Computed properties of Zn2Hg4TeSe5 (Cm)

This crystal was modelled from BeHg2Te3 (Cmc21) by replacing 83.3% of the Te by Se in an ordered pattern, then replacing Be by Zn.

r2SCAN: meta-GGA DFT (our DFT code), gave the structure
HSE06: hybrid DFT (VASP), at the r2SCAN geometry
PBEsol: plane-wave DFT (our DFT code), relaxed for itself

Computing times, on virtual CPUs of a shared Intel Xeon server
Method | k-points | One run
r2SCAN (our DFT code) | 4×4×4 | 2.5 min on 4 CPUs
PBEsol (our DFT code) | 4×4×4 | 3.8 min on 1 CPU
M06-HF (VASP) | 2×2×2 | not given
HSE06 (VASP) | 2×2×2 | not given
One run is the wall time to compute the 12-atom cell from scratch, at fixed geometry with those k-points, plus any analysis of its bands, orbitals and charges, which differs between methods.

Spin-orbit coupling is left out of the properties listed below, though the crystal holds Hg and Te.

The crystal is monoclinic (Cm). Its primitive cell in POSCAR format:
Zn2Hg4TeSe5
1.0
-7.4039 0.0223 0.0088
-3.6392 6.4478 -0.0088
-0.0306 -0.0523 -7.0515
Zn Se Te Hg
2 5 1 4
Direct
0.6781 0.3219 0.5035
0.3353 0.6647 0.9721
0.6481 0.3519 0.8518
0.982 0.3325 0.3837
0.0131 0.6677 0.8824
0.6675 0.018 0.3837
0.3323 0.9869 0.8824
0.357 0.643 0.3482
0.991 0.3328 0.0037
0.9973 0.669 0.5027
0.6672 0.009 0.0037
0.331 0.0027 0.5027

Band gap (eV): r2SCAN gives 0.07, HSE06 gives 0.57, PBEsol gives 0.00
Formation energy (eV/atom): r2SCAN gives −0.411, PBEsol gives −0.322
Volume per atom (Å³): r2SCAN gives 28.01, PBEsol gives 27.37
Bulk modulus (GPa): PBEsol gives 53
Shear modulus (GPa): PBEsol gives 17

The r2SCAN gap is so narrow that the bands may be crossed or inverted. M06-HF typically makes a semiconductor's gap 4.5 eV too wide. The hybrid M06-HF in the program VASP disagrees on the band gap, giving 5.64 eV.

At 0 K, r2SCAN finds no imaginary vibration at the zone centre.